Sn2GePb (R3m)

Sn2GePb was built from Sn2GeSi (R3m; itself made from Sn by substitution) by replacing Si by Pb.

How was it computed?
We optimised the atoms and lattice with plane-wave PBE in VASP, keeping the symmetry. For comparison we relaxed it with the machine-learned potential PET-MAD-S 1.6.

Computing times, on virtual CPUs of a shared server
Method | k-points | One run
PBE (VASP) | 9×9×9 | 5.4 min on 1 CPU
PET-MAD-S 1.6 | n/a | under 1 s on 1 CPU
One run is the wall time to compute the 4-atom cell from scratch, at fixed geometry with those k-points, plus any analysis of its bands, orbitals and charges, which differs between methods.

The density of states is a broadened average over interpolated bands, and can be 20% or more from the value at the Fermi level itself. The Fermi velocity is from interpolated bands, which at times puts it 10 to 20% too low.

Where are the atoms?
The crystal is trigonal (R3m). Its primitive cell in POSCAR format:
Sn2GePb
1.0
-2.3165 4.0122 0
4.6329 0 0
0 -2.6748 -7.5697
Pb Ge Sn
1 1 2
Direct
0.4914 0.7457 0.237
0.7464 0.3732 0.1195
0.5092 0.2546 0.7639
0.753 0.8765 0.6295

What does the calculation predict?
Formation energy (eV/atom): PBE gives 0.123, PET-MAD-S 1.6 gives 0.110
Volume per atom (Å³): PBE gives 35.18, PET-MAD-S 1.6 gives 33.96
Bulk modulus (GPa): PET-MAD-S 1.6 gives 42
Density of states at E_F (states/eV per atom): PBE gives 0.17
Mean Fermi velocity (10⁵ m/s): PBE gives 6.1

It has no band gap in PBE.

What is known of its stability?
At 0 K, PET-MAD-S 1.6 finds no imaginary vibration in a supercell of 32 atoms. In PBE it is unstable against its elements.